Relaxed structures: UNI

Sheets with different numbers of (001) layers were taken from layered UNI, stacked as in the bulk. Each sheet stands free in vacuum, and its atoms and in-plane lattice relaxed.

UNI (P4/nmm), spin-polarized, relaxed in BEEF-vdW (VASP):
{"group": "P4/nmm", "origin": 2, "cell": {"a": 3.942, "c": 9.973}, "sites": [["I", "2c", 0.25, 0.25, 0.3162], ["N", "2a", 0.25, 0.75, 0], ["U", "2c", 0.25, 0.25, 0.8859]]}

A sheet of UNI (P4/nmm), 1 layer, spin-polarized, relaxed in BEEF-vdW (VASP):
6
Lattice="3.9387 0 0 0 3.9387 0 0 0 19.3173" pbc="T T F"
I 1.969 0 6.498
U 0 1.969 8.52
N 0 0 9.659
N 1.969 1.969 9.659
U 1.969 0 10.798
I 0 1.969 12.82

A sheet of UNI (P4/nmm), 2 layers, spin-polarized, relaxed in BEEF-vdW (VASP):
12
Lattice="3.9398 0 0 0 3.9398 0 0 0 28.7476" pbc="T T F"
I 1.97 0 6.209
U 0 1.97 8.231
N 0 0 9.37
N 1.97 1.97 9.37
U 1.97 0 10.508
I 0 1.97 12.526
I 1.97 0 16.222
U 0 1.97 18.239
N 0 0 19.378
N 1.97 1.97 19.378
U 1.97 0 20.516
I 0 1.97 22.538
